Relaxed structures: MgBeMn2Te4

A uniaxial stress strained MgBeMn2Te4 along [010]. Positive strain is tensile. Indices refer to the conventional cell of the ordered crystal (Cm). The atoms and the rest of the lattice relaxed, so that the only stress is the imposed one.

MgBeMn2Te4 (Cm), +1.5% uniaxial strain along [010], spin-polarized, relaxed in PBEsol:
{"group": "Cm", "cell": {"a": 7.262, "b": 4.344, "c": 14.584, "beta": 100.39}, "sites": [["Be", "2a", 0.3725, 0, 0.1193], ["Mg", "2a", 0.1256, 0, 0.363], ["Mn", "2a", 0.1269, 0.5, 0.8812], ["Mn", "2a", 0.3764, 0.5, 0.6285], ["Te", "2a", 0.0553, 0, 0.1681], ["Te", "2a", 0.0628, 0.5, 0.6966], ["Te", "2a", 0.3149, 0, 0.9495], ["Te", "2a", 0.3156, 0.5, 0.4438]]}

MgBeMn2Te4 (Cm), +3% uniaxial strain along [010], spin-polarized, relaxed in PBEsol:
{"group": "Cm", "cell": {"a": 7.221, "b": 4.408, "c": 14.537, "beta": 100.74}, "sites": [["Be", "2a", 0.1283, 0.5, 0.8808], ["Mg", "2a", 0.3729, 0.5, 0.6364], ["Mn", "2a", 0.1217, 0, 0.3708], ["Mn", "2a", 0.3708, 0, 0.1184], ["Te", "2a", 0.1857, 0, 0.5564], ["Te", "2a", 0.186, 0.5, 0.0512], ["Te", "2a", 0.4387, 0, 0.304], ["Te", "2a", 0.4459, 0.5, 0.8321]]}

MgBeMn2Te4 (Cm), +4.5% uniaxial strain along [010], spin-polarized, relaxed in PBEsol:
{"group": "Cm", "cell": {"a": 7.178, "b": 4.473, "c": 14.489, "beta": 101.13}, "sites": [["Be", "2a", 0.3708, 0, 0.1191], ["Mg", "2a", 0.1287, 0, 0.3643], ["Mn", "2a", 0.1315, 0.5, 0.8821], ["Mn", "2a", 0.3802, 0.5, 0.63], ["Te", "2a", 0.0529, 0, 0.1677], ["Te", "2a", 0.0599, 0.5, 0.6954], ["Te", "2a", 0.313, 0.5, 0.4434], ["Te", "2a", 0.3131, 0, 0.948]]}

MgBeMn2Te4 (Cm), +4.5% uniaxial strain along [010], other dimensions held, spin-polarized, relaxed in PBEsol:
{"group": "Cm", "cell": {"a": 7.303, "b": 4.473, "c": 14.63, "beta": 100.06}, "sites": [["Be", "2a", 0.1303, 0.5, 0.8815], ["Mg", "2a", 0.3725, 0.5, 0.6355], ["Mn", "2a", 0.12, 0, 0.3704], ["Mn", "2a", 0.368, 0, 0.1181], ["Te", "2a", 0.1853, 0.5, 0.0517], ["Te", "2a", 0.1875, 0, 0.5566], ["Te", "2a", 0.4389, 0, 0.3043], ["Te", "2a", 0.4474, 0.5, 0.8319]]}
